Crystal record: SnPb4S3Te2 (R3m)

This crystal was built from SnGe4S3Te2 (R3m; itself made from SnGe4SeTe4 by substitution) by replacing Ge by Pb.

Method
rev-vdW-DF2: plane-wave DFT (VASP), gave the structure
r2SCAN: meta-GGA DFT (VASP), at the rev-vdW-DF2 geometry

Computing times, on virtual CPUs of a shared server
Method | k-points | One run
rev-vdW-DF2 (VASP) | 6×6×6 | 2.1 min on 6 CPUs
r2SCAN (VASP) | 6×6×6 | 50 min on 2 CPUs
One run is the wall time to compute the 10-atom cell from scratch, at fixed geometry with those k-points, plus any analysis of its bands, orbitals and charges, which differs between methods.

Spin-orbit coupling is left out of the properties listed below, though the crystal holds Pb and Te. The formation energy's elemental references include the S8 molecule.

Properties
Band gap (eV): rev-vdW-DF2 gives 0.34, r2SCAN gives 0.56
Formation energy (eV/atom): rev-vdW-DF2 gives −0.519
Volume per atom (Å³): rev-vdW-DF2 gives 29.06
Harmonic-mean electron mass (m_e): rev-vdW-DF2 gives 0.128, r2SCAN gives 0.152
Harmonic-mean hole mass (m_e): r2SCAN gives 0.13

In rev-vdW-DF2 the gap is nearly direct.

Structure
The crystal is trigonal (R3m). Its primitive cell in extended XYZ format, in Å:
10
Lattice="-3.7673 -2.1751 0 3.7673 -2.1751 0 1.2558 2.1751 17.7304" pbc="T T T"
S 0 0 5.262
S 1.256 -2.175 12.569
S 0 0 15.878
Pb 1.256 -2.175 6.9
Pb 0 0 10.923
Pb 2.512 0 14.213
Pb 1.256 -2.175 17.509
Sn -1.256 -2.175 3.719
Te 2.512 0 8.912
Te 1.256 -2.175 1.817

Sn has 3 S at 2.95 and 3 Te at 3.15 Å.